Relaxed structures: In2Te

Shear strain was applied to In2Te between [100] and [010]. The strain is the decrease of the right angle between them, in hundredths of a radian. Only the atoms relaxed in the strained cells.

In2Te (Fmm2), unstable to distortion according to a learned potential, relaxed in PBEsol (GPAW):
{"group": "Fmm2", "cell": {"a": 4.512, "b": 11.763, "c": 6.651}, "sites": [["In", "8c", 0, 0.1623, 0.9969], ["Te", "4a", 0, 0, 0.3505]]}

In2Te (Fmm2), unstable to distortion according to a learned potential, relaxed in LDA (SIESTA):
{"group": "Fmm2", "cell": {"a": 4.466, "b": 11.767, "c": 6.752}, "sites": [["In", "8c", 0, 0.1624, 0.9983], ["Te", "4a", 0, 0, 0.3477]]}

In2Te (Fmm2), +1.8% shear strain between [100] and [010], relaxed in r2SCAN (VASP):
{"group": "C2", "cell": {"a": 4.529, "b": 7.147, "c": 6.452, "beta": 109.51}, "sites": [["In", "4c", 0.1588, 0.9985, 0.314], ["Te", "2a", 0, 0.6588, 0]]}

In2Te (Fmm2), +1.8% shear strain between [100] and [010], relaxed in PBEsol (GPAW):
{"group": "C2", "cell": {"a": 4.513, "b": 6.648, "c": 6.263, "beta": 110.09}, "sites": [["In", "4c", 0.1639, 0.0031, 0.3248], ["Te", "2a", 0, 0.6496, 0]]}

In2Te (Fmm2), +1.8% shear strain between [100] and [010], relaxed in LDA (SIESTA):
{"group": "C2", "cell": {"a": 4.465, "b": 6.753, "c": 6.255, "beta": 109.88}, "sites": [["In", "4c", 0.1641, 0.0016, 0.3249], ["Te", "2a", 0, 0.6526, 0]]}

In2Te (Fmm2), +3.6% shear strain between [100] and [010], relaxed in r2SCAN (VASP):
{"group": "C2", "cell": {"a": 4.529, "b": 7.147, "c": 6.415, "beta": 108.6}, "sites": [["In", "4c", 0.1608, 0.9982, 0.3145], ["Te", "2a", 0, 0.6594, 0]]}

In2Te (Fmm2), +3.6% shear strain between [100] and [010], relaxed in PBEsol (GPAW):
{"group": "C2", "cell": {"a": 4.514, "b": 6.648, "c": 6.225, "beta": 109.18}, "sites": [["In", "4c", 0.1657, 0.0028, 0.3251], ["Te", "2a", 0, 0.6502, 0]]}

In2Te (Fmm2), +3.6% shear strain between [100] and [010], relaxed in LDA (SIESTA):
{"group": "C2", "cell": {"a": 4.466, "b": 6.753, "c": 6.218, "beta": 108.97}, "sites": [["In", "4c", 0.166, 0.0013, 0.3253], ["Te", "2a", 0, 0.6532, 0]]}

In2Te (Fmm2), +5.4% shear strain between [100] and [010], relaxed in r2SCAN (VASP) (doubtful):
{"group": "C2", "cell": {"a": 4.53, "b": 7.147, "c": 6.377, "beta": 107.68}, "sites": [["In", "4c", 0.1633, 0.9976, 0.3153], ["Te", "2a", 0, 0.6605, 0]]}

In2Te (Fmm2), +5.4% shear strain between [100] and [010], relaxed in PBEsol (GPAW):
{"group": "C2", "cell": {"a": 4.515, "b": 6.648, "c": 6.188, "beta": 108.27}, "sites": [["In", "4c", 0.1679, 0.0022, 0.3258], ["Te", "2a", 0, 0.6513, 0]]}

In2Te (Fmm2), +5.4% shear strain between [100] and [010], relaxed in LDA (SIESTA):
{"group": "C2", "cell": {"a": 4.467, "b": 6.753, "c": 6.181, "beta": 108.06}, "sites": [["In", "4c", 0.1683, 0.0008, 0.3259], ["Te", "2a", 0, 0.6543, 0]]}
